Monoclinic V2TeSe6 from first principles

V2TeSe6 was built from Sn2TeSe6 (C2/m) by replacing Sn by V.

The geometry is from r2SCAN+rVV10 (VASP, 500 eV cutoff) under symmetry constraints. Values from rev-vdW-DF2 (VASP) follow a separate relaxation.

Computing times, on virtual CPUs of a shared AMD EPYC server
Method | k-points | One run
r2SCAN+rVV10 (VASP) | 8×4×8 | 5.4 min on 16 CPUs
rev-vdW-DF2 (VASP) | 8×4×8 | 3.6 min on 12 CPUs
HSE06 (VASP) | 5×2×5 | 47 min on 16 CPUs
One run is the wall time to compute the 9-atom cell from scratch, at fixed geometry with those k-points, plus any analysis of its bands, orbitals and charges, which differs between methods.

r2SCAN+rVV10 tends to overstate a metal's moments. The density of states is a broadened average over interpolated bands, and can be 20% or more from the value at the Fermi level itself. Bulk V2TeSe6 was computed with parallel spins. At its relaxed geometry under rev-vdW-DF2, one antiparallel start ends within 15 meV per magnetic atom, so the true order is left open. That test may not hold for r2SCAN+rVV10, which finds much larger moments.

The crystal is monoclinic (C2/m). Its primitive cell in POSCAR format:
V2TeSe6
1.0
0 3.5653 0
-2.1092 0 7.141
8.2153 -1.7827 0.2365
Se V Te
6 2 1
Direct
0.1718 0.1127 0.3435
0.8282 0.8873 0.6565
0.1684 0.5945 0.3369
0.8316 0.4055 0.6631
0.4848 0.7173 0.9696
0.5152 0.2827 0.0304
0.3215 0.6417 0.6429
0.6785 0.3583 0.3571
0 0 0

Method | Formation energy (eV/atom) | Spin moment per atom (μB) | Volume per atom (Å³) | Density of states at E_F (states/eV per atom)
r2SCAN+rVV10 | −0.540 | 0.26 | 23.44 | 0.43
rev-vdW-DF2 | −0.426 | 0.13 | 22.74 | 0.60

It has no band gap in r2SCAN+rVV10, and the states at the Fermi level are mainly V d and Se p.